ErLa2O4Cl (P4/mmm)

ErLa2O4Cl was modelled from SmBi2O4Cl (P4/mmm) by replacing Bi by La, then replacing Sm by Er.

How was it computed?
PBEsol: plane-wave DFT (our DFT code), gave the structure
HSE06: hybrid DFT (our DFT code), relaxed for itself

Computing times, on virtual CPUs of a shared AMD EPYC server
Method | k-points | One run
PBEsol (our DFT code) | 9×9×4 | 1.8 min on 1 CPU
r2SCAN (VASP) | 9×9×4 | not given
HSE06 (our DFT code) | 9×9×4 | 3.1 min on 16 CPUs
HSE12s (our DFT code) | 9×9×4 | 3.2 min on 16 CPUs
One run is the wall time to compute the 8-atom cell from scratch, at fixed geometry with those k-points, plus any analysis of its bands, orbitals and charges, which differs between methods.

A machine-learned potential finds that this structure, once disturbed, distorts and gains at least 16 meV per atom. PBEsol: Without U the 4f levels lie too near the Fermi level. HSE06: An open 4f shell can settle in one of several states, which need not be the lowest. HSE06 tends to make a metal's bands too wide and its moments too large, so a GGA is often nearer to measurement. The density of states is a broadened average over interpolated bands, and can be 20% or more from the value at the Fermi level itself. Bulk ErLa2O4Cl was computed with parallel spins. At its relaxed geometry under PBEsol, the lower of two antiparallel starts ends about 75 meV per magnetic atom lower, so the moment, gap and stability given are not the ground state's. A review of the runs doubts the band gap and density of states from PBEsol (our DFT code), r2SCAN (VASP) and HSE06 (our DFT code), as the run may have ended in a false, metastable or unconverged electronic or spin state.

Where are the atoms?
data_ErLa2O4Cl
_symmetry_space_group_name_H-M 'P4/mmm'
_symmetry_Int_Tables_number 123
_cell_length_a 3.95
_cell_length_b 3.95
_cell_length_c 9.031
_cell_angle_alpha 90
_cell_angle_beta 90
_cell_angle_gamma 90
loop_
_atom_site_label
_atom_site_fract_x
_atom_site_fract_y
_atom_site_fract_z
O1 0 0.5 0.1484
Cl1 0 0 0.5
Er1 0 0 0
La1 0.5 0.5 0.268

What does the calculation predict?
Method | Formation energy (eV/atom) | Spin moment per atom (μB) | Volume per atom (Å³) | Density of states at E_F (states/eV per atom)
PBEsol | −3.221 | 0.38 | 17.61 | 0.77
HSE06 | n/a | 0.38 | 18.30 | 0.51

It has no band gap in PBEsol, and the states at the Fermi level are mainly Er f. It has none in HSE06 either. SOGGA typically makes a semiconductor's gap 1.2 eV too narrow. SOGGA in the program VASP disagrees on the band gap, giving 0.56 eV. PBEsol+SOC in the program VASP disagrees on the band gap, giving 0.44 eV.

What is known of its stability?
At 0 K, the machine-learned potential SevenNet-l3i5 finds it unstable, with imaginary vibration at the zone centre (down to 36i cm⁻¹).